Relaxed structures: FeAs

The crystal structure of FeAs was changed from P63/mmc to zinc blende, Pnma, wurtzite or rocksalt. The composition was held, and the atoms and the lattice relaxed within each structure's symmetry.

FeAs (F-43m), unstable to distortion according to a learned potential, relaxed in PBEsol (VASP):
{"group": "F-43m", "cell": {"a": 5.174}, "sites": [["As", "4d", 0.25, 0.25, 0.75], ["Fe", "4a", 0, 0, 0]]}

FeAs (P63/mmc), started as wurtzite, spin-polarized, not the ground state, unstable to distortion according to a learned potential, relaxed in PBEsol (VASP):
{"group": "P6_3/mmc", "cell": {"a": 4.005, "c": 4.749}, "sites": [["As", "2c", "1/3", "2/3", 0.25], ["Fe", "2d", "1/3", "2/3", 0.75]]}

FeAs (Fm-3m), spin-polarized, not the ground state, unstable to distortion according to a learned potential, relaxed in PBEsol (VASP):
{"group": "Fm-3m", "cell": {"a": 4.878}, "sites": [["As", "4b", 0, 0, 0.5], ["Fe", "4a", 0, 0, 0]]}
